Orthorhombic Ti3MoGa2 from first principles

The starting structure is a calculated one from the Alexandria database (agm005820203).

r2SCAN: meta-GGA DFT (our DFT code), gave the structure
HSE06: hybrid DFT (our DFT code), relaxed for itself
PBEsol: plane-wave DFT (our DFT code), relaxed for itself
SevenNet-l3i5: machine-learned potential, relaxed for itself

Computing times, on virtual CPUs of a shared AMD EPYC server
Method | k-points | One run
r2SCAN (our DFT code) | 9×9×11 | 2 min on 1 CPU
PBEsol (our DFT code) | 9×9×11 | 53 s on 1 CPU
r2SCAN-L (VASP) | 9×9×11 | not given
r2SCAN+SOC (our DFT code) | 9×9×11 | 78 s on 2 CPUs
HSE06 (our DFT code) | 7×7×9 | 64 s on 6 CPUs
SevenNet-l3i5 | n/a | under 1 s on 1 CPU
PBEsol+DMFT (w2dynamics) | 10×8×8 | not given
One run is the wall time to compute the 6-atom cell from scratch, at fixed geometry with those k-points, plus any analysis of its bands, orbitals and charges, which differs between methods. DMFT's k-points and times are for primitive cells, which can have fewer atoms, and one run covers its bands and all the iterations of its loop.

HSE06 tends to make a metal's bands too wide and its moments too large, so a GGA is often nearer to measurement. The density of states is a broadened average over interpolated bands, and can be 20% or more from the value at the Fermi level itself.

Orthorhombic, Cmmm (No. 65), with a = 4.290 Å, b = 12.941 Å, c = 3.370 Å
Ti 2a (0, 0, 0), 4i (0, 0.3326, 0)
Ga 4j (0, 0.1577, 1/2)
Mo 2c (0, 1/2, 1/2)

Formation energy (eV/atom): r2SCAN gives −0.497, HSE06 gives −0.493, PBEsol gives −0.483, SevenNet-l3i5 gives −0.401
Volume per atom (Å³): r2SCAN gives 15.59, HSE06 gives 15.52, PBEsol gives 15.24, SevenNet-l3i5 gives 15.81
Bulk modulus (GPa): r2SCAN gives 149, HSE06 gives 154, PBEsol gives 151, SevenNet-l3i5 gives 123
Density of states at E_F (states/eV per atom): r2SCAN gives 0.36, HSE06 gives 0.24, PBEsol gives 0.43
Shear modulus (GPa): r2SCAN gives 73, HSE06 gives 77, PBEsol gives 70, SevenNet-l3i5 gives 25
Debye temperature from elasticity (K): r2SCAN gives 437, HSE06 gives 448, PBEsol gives 426, SevenNet-l3i5 gives 261
Highest phonon at Γ (cm⁻¹): HSE06 gives 324, PBEsol gives 317, SevenNet-l3i5 gives 262

It has no band gap in r2SCAN, and the states at the Fermi level are mainly Ti d. It has none in HSE06 either. Dynamical mean-field theory (PBEsol+DMFT in w2dynamics; U = 3.2 eV and J = 0.53 eV on Mo d; U = 3.7 eV and J = 0.57 eV on Ti d) describes the paramagnet at 600 K. Such results depend on U and J. The paramagnet is a Fermi liquid. It has a mass enhancement of 1.2 and no large unscreened d moment.

At 0 K, PBEsol finds no imaginary vibration at the zone centre.